Relaxed structures: CrPd9Au2

One point defect at a time was put into CrPd9Au2: Au-on-Pd antisite (site 2 of 4); He interstitial. The perfect cell has 24 atoms. Its lattice was held, and the atoms relaxed.

CrPd9Au2 (P4/mmm), spin-polarized, not the ground state, relaxed in PBEsol:
{"group": "P4/mmm", "cell": {"a": 3.9, "c": 11.66}, "sites": [["Au", "2g", 0, 0, 0.3304], ["Cr", "1a", 0, 0, 0], ["Pd", "1c", 0.5, 0.5, 0], ["Pd", "2e", 0, 0.5, 0.5], ["Pd", "2h", 0.5, 0.5, 0.3287], ["Pd", "4i", 0, 0.5, 0.1579]]}

A neutral Au-on-Pd antisite (site 2 of 4) in CrPd9Au2 (P4/mmm), 24-atom cell, spin-polarized, not the ground state, relaxed in PBEsol:
{"group": "Fmmm", "cell": {"a": 7.8, "b": 7.8, "c": 23.321}, "sites": [["Au", "4a", 0, 0, 0], ["Au", "16n", 0.2481, 0, 0.4144], ["Cr", "8d", 0.25, 0, 0.25], ["Pd", "4b", 0, 0, 0.5], ["Pd", "8c", 0, 0.25, 0.25], ["Pd", "8e", 0.25, 0.25, 0], ["Pd", "8i", 0, 0, 0.1712], ["Pd", "8i", 0, 0, 0.3284], ["Pd", "16j", 0.25, 0.25, 0.1715], ["Pd", "16m", 0, 0.2496, 0.4136]]}

A neutral He interstitial in CrPd9Au2 (P4/mmm), 24-atom cell, spin-polarized, not the ground state, relaxed in PBEsol:
{"group": "I4/mmm", "cell": {"a": 5.515, "c": 23.321}, "sites": [["Au", "8g", 0, 0.5, 0.0855], ["Cr", "4d", 0, 0.5, 0.25], ["He", "2b", 0, 0, 0.5], ["Pd", "4e", 0, 0, 0.0885], ["Pd", "4e", 0, 0, 0.2504], ["Pd", "4e", 0, 0, 0.4076], ["Pd", "8h", 0.2379, 0.2379, 0], ["Pd", "16m", 0.2487, 0.2487, 0.1725]]}
